Relaxed structures: Ba2NbO4

In Ba2NbO4, every Ba atom was replaced by Ca, Sr or Pb. Each began in the structure of Ba2NbO4, and the atoms and the lattice relaxed within its symmetry.

Ba2NbO4 (I4/mmm), relaxed in optB86b-vdW (VASP):
{"group": "I4/mmm", "cell": {"a": 4.112, "c": 13.367}, "sites": [["Ba", "4e", 0, 0, 0.3535], ["Nb", "2a", 0, 0, 0], ["O", "4c", 0, 0.5, 0], ["O", "4e", 0, 0, 0.1564]]}

Ba2NbO4 (I4/mmm), relaxed in r2SCAN+rVV10 (our DFT code):
{"group": "I4/mmm", "cell": {"a": 4.085, "c": 13.348}, "sites": [["Ba", "4e", 0, 0, 0.3532], ["Nb", "2a", 0, 0, 0], ["O", "4c", 0, 0.5, 0], ["O", "4e", 0, 0, 0.154]]}

Ba2NbO4 (I4/mmm), relaxed in SCAN+rVV10 (VASP):
{"group": "I4/mmm", "cell": {"a": 4.082, "c": 13.351}, "sites": [["Ba", "4e", 0, 0, 0.3529], ["Nb", "2a", 0, 0, 0], ["O", "4c", 0, 0.5, 0], ["O", "4e", 0, 0, 0.154]]}

Ba2NbO4 (I4/mmm), relaxed in HSE06 (our DFT code):
{"group": "I4/mmm", "cell": {"a": 4.111, "c": 13.238}, "sites": [["Ba", "4e", 0, 0, 0.3556], ["Nb", "2a", 0, 0, 0], ["O", "4c", 0, 0.5, 0], ["O", "4e", 0, 0, 0.1525]]}

Ca2NbO4 (I4/mmm), unstable to distortion according to a learned potential, relaxed in r2SCAN (our DFT code):
{"group": "I4/mmm", "cell": {"a": 3.97, "c": 11.966}, "sites": [["Ca", "4e", 0, 0, 0.3538], ["Nb", "2a", 0, 0, 0], ["O", "4c", 0, 0.5, 0], ["O", "4e", 0, 0, 0.1707]]}

Ca2NbO4 (I4/mmm), unstable to distortion according to a learned potential, relaxed in r2SCAN+rVV10 (our DFT code):
{"group": "I4/mmm", "cell": {"a": 3.959, "c": 11.944}, "sites": [["Ca", "4e", 0, 0, 0.3539], ["Nb", "2a", 0, 0, 0], ["O", "4c", 0, 0.5, 0], ["O", "4e", 0, 0, 0.1708]]}

Ca2NbO4 (I4/mmm), unstable to distortion according to a learned potential, relaxed in HSE06 (our DFT code):
{"group": "I4/mmm", "cell": {"a": 3.985, "c": 11.827}, "sites": [["Ca", "4e", 0, 0, 0.3557], ["Nb", "2a", 0, 0, 0], ["O", "4c", 0, 0.5, 0], ["O", "4e", 0, 0, 0.1699]]}

Sr2NbO4 (I4/mmm), relaxed in HSE06 (our DFT code):
{"group": "I4/mmm", "cell": {"a": 4.029, "c": 12.507}, "sites": [["Nb", "2a", 0, 0, 0], ["O", "4c", 0, 0.5, 0], ["O", "4e", 0, 0, 0.1622], ["Sr", "4e", 0, 0, 0.3558]]}

Pb2NbO4 (I4/mmm), unstable to distortion according to a learned potential, relaxed in PBEsol (our DFT code) (doubtful: two programs disagree under PBEsol):
{"group": "I4/mmm", "cell": {"a": 3.985, "c": 13.123}, "sites": [["Nb", "2a", 0, 0, 0], ["O", "4c", 0, 0.5, 0], ["O", "4e", 0, 0, 0.1536], ["Pb", "4e", 0, 0, 0.3406]]}

Pb2NbO4 (I4/mmm), unstable to distortion according to a learned potential, relaxed in optB86b-vdW (VASP):
{"group": "I4/mmm", "cell": {"a": 4.034, "c": 13.075}, "sites": [["Nb", "2a", 0, 0, 0], ["O", "4c", 0, 0.5, 0], ["O", "4e", 0, 0, 0.1568], ["Pb", "4e", 0, 0, 0.3431]]}

Pb2NbO4 (I4/mmm), unstable to distortion according to a learned potential, relaxed in r2SCAN+rVV10 (our DFT code):
{"group": "I4/mmm", "cell": {"a": 3.995, "c": 13.126}, "sites": [["Nb", "2a", 0, 0, 0], ["O", "4c", 0, 0.5, 0], ["O", "4e", 0, 0, 0.1537], ["Pb", "4e", 0, 0, 0.3406]]}

Pb2NbO4 (I4/mmm), unstable to distortion according to a learned potential, relaxed in SCAN+rVV10 (VASP):
{"group": "I4/mmm", "cell": {"a": 3.987, "c": 13.183}, "sites": [["Nb", "2a", 0, 0, 0], ["O", "4c", 0, 0.5, 0], ["O", "4e", 0, 0, 0.1529], ["Pb", "4e", 0, 0, 0.3398]]}

Sr2NbO4 (I4/mmm), held on the lattice of Ba2NbO4, relaxed in r2SCAN (our DFT code):
{"group": "I4/mmm", "cell": {"a": 4.1, "c": 13.397}, "sites": [["Nb", "2a", 0, 0, 0], ["O", "4c", 0, 0.5, 0], ["O", "4e", 0, 0, 0.158], ["Sr", "4e", 0, 0, 0.3547]]}

Sr2NbO4 (I4/mmm), held on the lattice of Ba2NbO4, relaxed in PBEsol (our DFT code):
{"group": "I4/mmm", "cell": {"a": 4.071, "c": 13.252}, "sites": [["Nb", "2a", 0, 0, 0], ["O", "4c", 0, 0.5, 0], ["O", "4e", 0, 0, 0.1589], ["Sr", "4e", 0, 0, 0.3543]]}

Sr2NbO4 (I4/mmm), held on the lattice of Ba2NbO4, relaxed in r2SCAN+rVV10 (our DFT code):
{"group": "I4/mmm", "cell": {"a": 4.085, "c": 13.348}, "sites": [["Nb", "2a", 0, 0, 0], ["O", "4c", 0, 0.5, 0], ["O", "4e", 0, 0, 0.1586], ["Sr", "4e", 0, 0, 0.3543]]}

Sr2NbO4 (I4/mmm), held on the lattice of Ba2NbO4, relaxed in SCAN+rVV10 (VASP):
{"group": "I4/mmm", "cell": {"a": 4.082, "c": 13.355}, "sites": [["Nb", "2a", 0, 0, 0], ["O", "4c", 0, 0.5, 0], ["O", "4e", 0, 0, 0.1585], ["Sr", "4e", 0, 0, 0.354]]}

Sr2NbO4 (I4/mmm), held on the lattice of Ba2NbO4, relaxed in HSE06 (our DFT code):
{"group": "I4/mmm", "cell": {"a": 4.111, "c": 13.239}, "sites": [["Nb", "2a", 0, 0, 0], ["O", "4c", 0, 0.5, 0], ["O", "4e", 0, 0, 0.156], ["Sr", "4e", 0, 0, 0.3576]]}
